Relaxed structures: AuInSe2

Sheets with different numbers of (0001) layers were taken from layered AuInSe2, stacked as in the bulk. Indices refer to the conventional cell of the ordered crystal (R3m). Each sheet stands free in vacuum, and its atoms and in-plane lattice relaxed.

AuInSe2 (R3m), relaxed in PBE+D3(BJ) (VASP):
{"group": "R3m", "cell": {"a": 4.331, "c": 20.494}, "sites": [["Au", "3a", 0, 0, 0.4791], ["In", "3a", 0, 0, 0.0095], ["Se", "3a", 0, 0, 0.1363], ["Se", "3a", 0, 0, 0.6252]]}

A sheet of AuInSe2 (R3m), 1 layer, relaxed in PBE+D3(BJ) (VASP):
4
Lattice="4.3225 0 0 -2.1612 3.7434 0 0 0 16.8223" pbc="T T F"
Se 2.161 1.248 6.611
Au 0 2.496 6.614
In 2.161 1.248 9.241
Se 0 0 10.283

A sheet of AuInSe2 (R3m), 2 layers, relaxed in PBE+D3(BJ) (VASP):
8
Lattice="4.3259 0 0 -2.163 3.7464 0 0 0 24.0982" pbc="T T F"
Se 2.163 1.249 6.826
Au 0 2.498 6.86
In 2.163 1.249 9.448
Se 0 0 10.499
Au 0 0 13.537
Se 0 2.498 13.727
In 0 2.498 16.336
Se 2.163 1.249 17.368

A sheet of AuInSe2 (R3m), 3 layers, relaxed in PBE+D3(BJ) (VASP):
12
Lattice="4.3275 0 0 -2.1638 3.7477 0 0 0 31.3741" pbc="T T F"
Se 2.164 1.249 7.054
Au 0 2.498 7.091
In 2.164 1.249 9.676
Se 0 0 10.725
Au 0 0 13.751
Se 0 2.498 13.93
In 0 2.498 16.529
Se 2.164 1.249 17.574
Au 2.164 1.249 20.597
Se 0 0 20.794
In 0 0 23.402
Se 0 2.498 24.435
